Crystal record: CaLuAl4Ge4 (P2/m)

CaLuAl4Ge4 was modelled from SrLuAl4Ge4 (P2/m; itself made from LuAl2Ge2 by substitution) by replacing Sr by Ca.

VASP relaxed the cell in PBE, with PBE PAW potentials (Al, Ca_sv, Ge_d, Lu_3), a 500 eV cutoff, Gaussian smearing of 0.1 eV. A copy was also relaxed with the machine-learned potential SevenNet-0.

Computing times, on virtual CPUs of a shared server
Method | k-points | One run
PBE (VASP) | 4×7×4 | not given
r2SCAN (GPAW) | 4×7×4 | 2.9 min on 8 CPUs
SevenNet-0 | n/a | under 1 s on 1 CPU
One run is the wall time to compute the 10-atom cell from scratch, at fixed geometry with those k-points, plus any analysis of its bands, orbitals and charges, which differs between methods.

The density of states is a broadened average over interpolated bands, and can be 20% or more from the value at the Fermi level itself.

{"space_group": "P2/m (No. 10)", "abc_angstrom": [6.753, 4.224, 7.383], "angles": [90, 90.13, 90], "sites": [["Al", "2n", 0.3553, 0.5, 0.1679], ["Al", "2m", 0.6322, 0, 0.3355], ["Ge", "2n", 0.7392, 0.5, 0.1714], ["Ge", "2m", 0.2465, 0, 0.3386], ["Ca", "1a", 0, 0, 0], ["Lu", "1f", 0, 0.5, 0.5]]}

Method | Formation energy (eV/atom) | Volume per atom (Å³) | Bulk modulus (GPa) | Density of states at E_F (states/eV per atom)
PBE | −0.380 | 21.06 | n/a | 0.20
SevenNet-0 | −0.392 | 21.14 | 61 | n/a

It has no band gap in PBE.

At 0 K, SevenNet-0 finds no imaginary vibration in a supercell of 40 atoms.